Crystal record: Li4BaMgSi2 (Pmm2)

The starting structure is that of Li2BaSi (Pmmn), with half of the Ba replaced by Mg in one ordered arrangement.

PBEsol: plane-wave DFT (VASP), gave the structure
MACE-MPA-0: machine-learned potential, relaxed for itself
r2SCAN: meta-GGA DFT (VASP), relaxed for itself

Computing times, on virtual CPUs of a shared server
Method | k-points | One run
PBEsol (VASP) | 8×6×6 | 3.3 min on 1 CPU
r2SCAN (VASP) | 8×6×6 | 6 min on 2 CPUs
MACE-MPA-0 | n/a | under 1 s on 1 CPU
One run is the wall time to compute the 8-atom cell from scratch, at fixed geometry with those k-points, plus any analysis of its bands, orbitals and charges, which differs between methods.

A machine-learned potential finds that this structure, once disturbed, distorts and gains at least 12 meV per atom. The density of states is a broadened average over interpolated bands, and can be 20% or more from the value at the Fermi level itself. The k-mesh alone can make changes of about 3% in the density of states, so its trend here is hardly resolved. A review of the runs doubts the density of states from PBEsol (VASP), as the average over energy may be far from the value at the Fermi level itself, and can even change the other way.

data_Li4BaMgSi2
_symmetry_space_group_name_H-M 'Pmm2'
_symmetry_Int_Tables_number 25
_cell_length_a 4.478
_cell_length_b 6.255
_cell_length_c 5.842
_cell_angle_alpha 90
_cell_angle_beta 90
_cell_angle_gamma 90
loop_
_atom_site_label
_atom_site_fract_x
_atom_site_fract_y
_atom_site_fract_z
Li1 0 0.2412 0.3779
Li2 0.5 0.3004 0.6075
Mg1 0.5 0.5 0.0636
Si1 0.5 0 0.3123
Si2 0 0.5 0.7564
Ba1 0 0 0.8969

Method | Formation energy (eV/atom) | Volume per atom (Å³) | Density of states at E_F (states/eV per atom)
PBEsol | −0.208 | 20.45 | 0.16
MACE-MPA-0 | −0.194 | 20.75 | n/a
r2SCAN | n/a | 21.10 | 0.12

It has no band gap in PBEsol.

At 0 K, MACE-MPA-0 finds it unstable, with imaginary vibration at the zone centre (down to 64i cm⁻¹).